Relaxed structures: Y2Sc4InN7

In Y2Sc4InN7, every In atom was replaced by Al or Ga. Each began in the structure of Y2Sc4InN7, and the atoms and the lattice relaxed within its symmetry.

Y2Sc4GaN7 (R3m), held on the lattice of Y2Sc4InN7, relaxed in PBE (VASP):
{"group": "R3m", "cell": {"a": 3.305, "c": 56.163}, "sites": [["Ga", "3a", 0, 0, 0.4315], ["N", "3a", 0, 0, 0.0771], ["N", "3a", 0, 0, 0.2129], ["N", "3a", 0, 0, 0.3588], ["N", "3a", 0, 0, 0.4995], ["N", "3a", 0, 0, 0.6397], ["N", "3a", 0, 0, 0.7868], ["N", "3a", 0, 0, 0.9263], ["Sc", "3a", 0, 0, 0.1424], ["Sc", "3a", 0, 0, 0.2827], ["Sc", "3a", 0, 0, 0.5693], ["Sc", "3a", 0, 0, 0.8559], ["Y", "3a", 0, 0, 0.7181], ["Y", "3a", 0, 0, 0.9989]]}
